Relaxed structures: MnNbO4

In MnNbO4, one Nb atom in 6 was replaced by Ru or W. All runs used one cell of 36 atoms, in which the atoms and the lattice relaxed.

MnNbO4 (Cmmm), spin-polarized, relaxed in PBEsol (Quantum ESPRESSO):
{"group": "Cmmm", "cell": {"a": 6.464, "b": 6.897, "c": 2.955}, "sites": [["Mn", "2c", 0, 0.5, 0.5], ["Nb", "2a", 0, 0, 0], ["O", "4g", 0.1898, 0.5, 0], ["O", "4j", 0, 0.1902, 0.5]]}

Ru substituting for Nb in MnNbO4 (Cmmm), 1 in 6, spin-polarized, relaxed in PBEsol (Quantum ESPRESSO):
36
Lattice="-6.4349 0 0 0 0 6.6528 -3.2174 8.7502 -3.3264" pbc="T T T"
O -3.217 7.3 -1.885
O -6.435 4.331 -1.299
O -6.435 7.286 -1.328
O -4.437 0 0
O -1.998 0 0
Ru 0 -0.001 0
Mn -3.217 1.416 0
Nb -6.435 2.722 0
O -4.445 2.909 0
O -1.99 2.909 0
Mn -3.217 4.368 0
O -8.435 5.849 0
Nb -6.435 5.754 0
O -4.435 5.849 0
Mn -3.217 7.306 0
O -6.435 4.331 1.299
O -6.435 7.286 1.328
O -6.435 1.45 1.439
O -3.217 7.3 1.885
O -3.217 1.464 1.996
O -3.217 4.419 2.027
O -5.217 0 3.326
Nb -3.217 0.001 3.326
O -1.218 0 3.326
Mn -6.435 1.445 3.326
O -5.217 2.9 3.326
O -1.218 2.9 3.326
Nb -3.217 2.999 3.326
Mn -6.435 4.382 3.326
O -7.663 5.84 3.326
O -5.207 5.84 3.326
Nb -3.217 6.031 3.326
Mn -6.435 7.334 3.326
O -3.217 4.419 4.626
O -3.217 1.464 4.657
O -6.435 1.45 5.213

W substituting for Nb in MnNbO4 (Cmmm), 1 in 6, spin-polarized, relaxed in PBEsol (Quantum ESPRESSO):
36
Lattice="-6.4581 0 0 0 0 6.8663 -3.229 8.8881 -3.4332" pbc="T T T"
O -3.229 7.442 -2.13
O -6.458 4.451 -1.312
O -6.458 7.411 -1.314
Mn -3.229 1.5 0
Nb -6.458 2.973 0
O -4.483 3.026 0
O -1.975 3.026 0
Mn -3.229 4.462 0
O -8.461 5.949 0
Nb -6.458 5.924 0
O -4.455 5.949 0
Mn -3.229 7.418 0
Nb -6.458 8.887 0
O -6.458 1.439 1.299
O -6.458 4.451 1.312
O -6.458 7.411 1.314
O -3.229 1.479 2.116
O -3.229 4.441 2.123
O -3.229 7.442 2.13
O -5.231 0.002 3.433
O -1.227 0.002 3.433
Mn -6.458 1.472 3.433
O -5.232 2.944 3.433
O -1.226 2.944 3.433
Nb -3.229 2.96 3.433
Mn -6.458 4.43 3.433
O -7.704 5.879 3.433
O -5.212 5.879 3.433
Nb -3.229 5.913 3.433
Mn -6.458 7.385 3.433
O -7.76 8.872 3.433
O -5.156 8.872 3.433
W -3.229 8.883 3.433
O -3.229 4.441 4.743
O -3.229 1.479 4.75
O -6.458 1.439 5.568
